Relaxed structures: Ga2AlSb3

Films of Ga2AlSb3 with (11-20) faces were cut to different thicknesses. Each has the bulk's composition, and bare surfaces. Indices refer to the conventional cell of the ordered crystal (P3m1). On the cubic axes of the simpler crystal in which Al and Ga aren't told apart, (11-20) is of the type {110}. The in-plane lattice was held at the bulk's, and all atoms relaxed.

The (11-20) surface of Ga2AlSb3 (P3m1), 4.3 Å film, relaxed in LDA (VASP):
12
Lattice="10.5293 0 0 0 7.4515 0 0 0 15.1509" pbc="T T F"
Sb 1.011 1.421 6.224
Sb 8.056 3.928 6.185
Sb 4.515 6.426 6.224
Ga 3.363 1.061 7.304
Ga 10.395 3.519 7.28
Al 6.879 6 7.332
Al 6.879 2.274 7.819
Ga 3.363 4.787 7.847
Ga 10.395 7.245 7.871
Sb 4.515 2.7 8.926
Sb 1.011 5.147 8.927
Sb 8.056 0.203 8.966

The (11-20) surface of Ga2AlSb3 (P3m1), 6.5 Å film, relaxed in LDA (VASP):
18
Lattice="10.5293 0 0 0 7.4515 0 0 0 17.3019" pbc="T T F"
Sb 7.894 3.685 6.215
Sb 4.337 6.174 6.245
Sb 0.853 1.211 6.252
Ga 3.367 1.046 6.952
Ga 10.394 3.53 6.958
Al 6.875 6.002 6.961
Sb 8.05 0.217 8.651
Ga 0.191 0.252 8.651
Sb 4.526 2.684 8.651
Al 7.215 2.775 8.651
Sb 1.022 5.169 8.651
Ga 3.689 5.22 8.651
Ga 3.367 1.046 10.35
Ga 10.394 3.53 10.344
Al 6.875 6.002 10.341
Sb 0.853 1.211 11.05
Sb 7.894 3.685 11.087
Sb 4.337 6.174 11.057

The (11-20) surface of Ga2AlSb3 (P3m1), 8.6 Å film, relaxed in LDA (VASP):
24
Lattice="10.5293 0 0 0 7.4515 0 0 0 19.4528" pbc="T T F"
Sb 0.847 1.21 6.227
Sb 7.908 3.701 6.16
Sb 4.329 6.171 6.225
Ga 3.322 0.993 7.036
Ga 10.361 3.479 7.039
Al 6.829 5.939 7.053
Ga 0.109 0.139 8.536
Al 7.142 2.66 8.49
Ga 3.608 5.105 8.539
Sb 8 0.146 8.726
Sb 4.479 2.615 8.713
Sb 0.975 5.101 8.726
Sb 0.975 1.375 10.727
Sb 8 3.872 10.727
Sb 4.479 6.341 10.739
Ga 3.608 1.38 10.913
Ga 0.109 3.865 10.917
Al 7.142 6.385 10.963
Al 6.829 2.213 12.4
Ga 3.322 4.718 12.416
Ga 10.361 7.205 12.414
Sb 4.329 2.445 13.228
Sb 0.847 4.935 13.226
Sb 7.908 7.426 13.293
